Relaxed structures: Na2LiF3

One point defect at a time was put into Na2LiF3: Li vacancy; F vacancy (next to 3 Li and 3 Na); Na vacancy. The perfect cell has 24 atoms. Its lattice was held, and the atoms relaxed.

A neutral Li vacancy in Na2LiF3 (P-3m1), 24-atom cell, spin-polarized, relaxed in PBE (Quantum ESPRESSO):
{"group": "P-3m1", "cell": {"a": 6.34, "c": 7.842}, "sites": [["F", "1b", 0, 0, 0.5], ["F", "2d", "1/3", "2/3", 0.8519], ["F", "3f", 0, 0.5, 0.5], ["F", "6i", 0.1809, 0.3619, 0.1483], ["Li", "3e", 0, 0.5, 0], ["Na", "2d", "1/3", "2/3", 0.3384], ["Na", "6i", 0.1644, 0.3288, 0.685]]}

A neutral F vacancy (next to 3 Li and 3 Na) in Na2LiF3 (P-3m1), 24-atom cell, spin-polarized, relaxed in PBE (Quantum ESPRESSO):
{"group": "P3m1", "cell": {"a": 6.34, "c": 7.842}, "sites": [["F", "1b", "1/3", "2/3", 0.5007], ["F", "1c", "2/3", "1/3", 0.8559], ["F", "3d", 0.1664, 0.3328, 0.8582], ["F", "3d", 0.3352, 0.1676, 0.505], ["F", "3d", 0.5021, 0.0042, 0.1406], ["Li", "1b", "1/3", "2/3", 0.0004], ["Li", "3d", 0.3595, 0.1798, 0.9929], ["Na", "1a", 0, 0, 0.6797], ["Na", "1c", "2/3", "1/3", 0.3251], ["Na", "3d", 0.0026, 0.5013, 0.6769], ["Na", "3d", 0.1677, 0.3355, 0.3246]]}

A neutral Na vacancy in Na2LiF3 (P-3m1), 24-atom cell, spin-polarized, relaxed in PBE (Quantum ESPRESSO):
{"group": "P3m1", "cell": {"a": 6.34, "c": 7.842}, "sites": [["F", "1a", 0, 0, 0.1442], ["F", "1b", "1/3", "2/3", 0.5038], ["F", "1c", "2/3", "1/3", 0.8587], ["F", "3d", 0.009, 0.5045, 0.1459], ["F", "3d", 0.1711, 0.3422, 0.8684], ["F", "3d", 0.3518, 0.1759, 0.491], ["Li", "1b", "1/3", "2/3", 0.0084], ["Li", "3d", 0.312, 0.156, 0.987], ["Na", "1c", "2/3", "1/3", 0.3043], ["Na", "3d", 0.1652, 0.3304, 0.3294], ["Na", "3d", 0.5002, 0.0005, 0.6792]]}
